Crystal record: HfSn2S4Se2 (P-3m1)

HfSn2S4Se2 was derived from HfZr2S4Se2 (P-3m1; itself made from ZrS2 by substitution) by replacing Zr by Sn.

Our DFT code relaxed the cell in r2SCAN+D3(BJ), with our DFT code's soft PAW datasets, plane waves to 500 eV, Gaussian smearing of 0.1 eV. A copy was also relaxed with the hybrid HSE06+D3(BJ) (our DFT code) and rVV10 (our DFT code).

Computing times, on virtual CPUs of a shared AMD EPYC server
Method | k-points | One run
r2SCAN+D3(BJ) (our DFT code) | 9×9×2 | 45 s on 1 CPU
r2SCAN+D3(BJ) (VASP) | 9×9×2 | not given
rVV10 (our DFT code) | 9×9×2 | 27 s on 1 CPU
r2SCAN (VASP) | 9×9×2 | not given
HISS (our DFT code) | 5×5×1 | 63 s on 1 CPU
HSE06+D3(BJ) (our DFT code) | 9×9×2 | 45 s on 6 CPUs
One run is the wall time to compute the 9-atom cell from scratch, at fixed geometry with those k-points, plus any analysis of its bands, orbitals and charges, which differs between methods.

The formation energy's elemental references include the S8 molecule. HSE06+D3(BJ) (our DFT code): In tests on layered crystals, this functional made a layer's own lattice about 1% too small, and put the layers about 3% too close.

data_HfSn2S4Se2
_symmetry_space_group_name_H-M 'P-3m1'
_symmetry_Int_Tables_number 164
_cell_length_a 3.703
_cell_length_b 3.703
_cell_length_c 18.106
_cell_angle_alpha 90
_cell_angle_beta 90
_cell_angle_gamma 120
loop_
_atom_site_label
_atom_site_fract_x
_atom_site_fract_y
_atom_site_fract_z
S1 0.3333 0.6667 0.0775
S2 0.6667 0.3333 0.2433
Se1 0.3333 0.6667 0.4124
Sn1 0 0 0.3235
Hf1 0 0 0

Property | r2SCAN+D3(BJ) | HSE06+D3(BJ) | rVV10
Band gap (eV) | 1.14 | 1.49 | 0.62
Formation energy (eV/atom) | −0.964 | −0.970 | −0.813
Volume per atom (Å³) | 23.89 | 22.55 | 24.52
Bulk modulus (GPa) | n/a | n/a | 36

In r2SCAN+D3(BJ) the gap is indirect; the valence edge is mainly Se p. BEEF-vdW in the program VASP disagrees on the volume per atom, giving 26.42 Å³.

At 0 K, r2SCAN+D3(BJ) finds no imaginary vibration at the zone centre, though local-orbital optB88-vdW in the program CP2K finds a vibration that is very soft or unstable.